Relaxed structures: HfTa3Si2

Films of HfTa3Si2 with (110) faces were cut to different thicknesses. Each has the bulk's composition, and bare surfaces. Indices refer to the conventional cell of the ordered crystal (Fmm2). On the tetragonal axes of the simpler crystal in which Hf and Ta aren't told apart, (110) is of the type {112}. The in-plane lattice was held at the bulk's, and all atoms relaxed.

The (110) surface of HfTa3Si2 (Fmm2), 4.4 Å film, relaxed in r2SCAN:
12
Lattice="8.7713 0 0 0 5.1233 0 0 0 16.6123" pbc="T T F"
Si 3.487 3.935 6.97
Hf 4.331 1.361 7.108
Ta 1.374 2.505 7.066
Si 8.01 3.917 7.129
Ta 7.354 1.362 7.419
Ta 1.369 5.064 8.26
Ta 5.754 3.861 8.353
Ta 2.969 2.439 9.194
Ta 5.76 1.296 9.547
Hf 8.717 2.44 9.504
Si 3.624 5.007 9.483
Si 7.872 4.989 9.642

The (110) surface of HfTa3Si2 (Fmm2), 4.4 Å film, relaxed in PBEsol:
12
Lattice="8.7213 0 0 0 5.0986 0 0 0 16.6123" pbc="T T F"
Si 3.472 3.923 6.973
Hf 4.312 1.357 7.12
Ta 1.367 2.485 7.076
Si 7.955 3.896 7.119
Ta 7.314 1.35 7.421
Ta 1.358 5.035 8.245
Ta 5.718 3.846 8.368
Ta 2.953 2.433 9.191
Ta 5.727 1.298 9.536
Hf 8.673 2.426 9.492
Si 3.594 4.985 9.493
Si 7.833 4.958 9.639

The (110) surface of HfTa3Si2 (Fmm2), 6.6 Å film, relaxed in r2SCAN:
18
Lattice="8.7713 0 0 0 5.1233 0 0 0 18.8121" pbc="T T F"
Ta 1.389 2.531 6.877
Si 7.925 3.908 7.039
Si 3.586 3.846 7.089
Hf 4.387 1.304 7.221
Ta 7.239 1.37 7.386
Ta 1.395 5.117 7.941
Ta 5.78 3.723 8.602
Ta 2.843 2.534 9.406
Hf 8.743 2.534 9.406
Si 3.614 5.096 9.406
Si 7.943 5.096 9.406
Ta 5.78 1.345 10.21
Ta 1.395 5.074 10.872
Ta 7.239 3.698 11.427
Hf 4.387 3.764 11.591
Si 3.586 1.221 11.723
Si 7.925 1.16 11.773
Ta 1.389 2.537 11.935

The (110) surface of HfTa3Si2 (Fmm2), 6.6 Å film, relaxed in PBEsol:
18
Lattice="8.7213 0 0 0 5.0986 0 0 0 18.8121" pbc="T T F"
Ta 1.381 2.513 6.914
Si 7.865 3.884 7.034
Si 3.577 3.839 7.091
Hf 4.374 1.307 7.243
Ta 7.196 1.358 7.393
Ta 1.382 5.08 7.94
Ta 5.747 3.705 8.612
Ta 2.834 2.522 9.406
Hf 8.688 2.522 9.406
Si 3.593 5.071 9.406
Si 7.892 5.071 9.406
Ta 5.747 1.338 10.2
Ta 1.382 5.063 10.872
Ta 7.196 3.686 11.419
Hf 4.374 3.737 11.569
Si 3.577 1.205 11.721
Si 7.865 1.159 11.778
Ta 1.381 2.53 11.898

The (110) surface of HfTa3Si2 (Fmm2), 8.8 Å film, relaxed in r2SCAN:
24
Lattice="8.7713 0 0 0 5.1233 0 0 0 21.0119" pbc="T T F"
Ta 1.385 2.544 6.923
Si 3.571 3.88 7.038
Si 7.94 3.911 7.051
Hf 4.376 1.34 7.192
Ta 7.25 1.388 7.409
Ta 1.376 0.002 7.947
Ta 5.779 3.779 8.535
Ta 2.848 2.562 9.349
Hf 8.752 2.541 9.43
Si 3.598 5.112 9.366
Si 7.953 5.081 9.448
Ta 5.793 1.338 10.08
Ta 1.407 4.997 10.932
Si 7.984 1.223 11.646
Si 3.568 1.254 11.564
Hf 4.366 3.793 11.581
Ta 7.234 3.773 11.663
Ta 1.394 2.556 12.476
Ta 5.761 1.209 13.065
Ta 2.864 4.947 13.603
Hf 8.761 4.994 13.82
Si 3.555 2.424 13.961
Si 7.956 2.455 13.974
Ta 5.771 3.791 14.089

The (110) surface of HfTa3Si2 (Fmm2), 8.8 Å film, relaxed in PBEsol:
24
Lattice="8.7213 0 0 0 5.0986 0 0 0 21.0119" pbc="T T F"
Ta 1.376 2.526 6.95
Si 3.561 3.868 7.041
Si 7.879 3.887 7.049
Hf 4.369 1.34 7.22
Ta 7.213 1.374 7.417
Ta 1.364 5.089 7.948
Ta 5.746 3.756 8.561
Ta 2.834 2.547 9.349
Hf 8.7 2.528 9.433
Si 3.576 5.084 9.369
Si 7.904 5.052 9.45
Ta 5.755 1.332 10.088
Ta 1.394 4.973 10.924
Si 7.936 1.22 11.643
Si 3.543 1.252 11.562
Hf 4.34 3.776 11.579
Ta 7.195 3.758 11.663
Ta 1.385 2.548 12.451
Ta 5.725 1.215 13.064
Ta 2.852 4.931 13.595
Hf 0.008 4.965 13.791
Si 3.518 2.418 13.963
Si 7.922 2.437 13.97
Ta 5.737 3.779 14.062
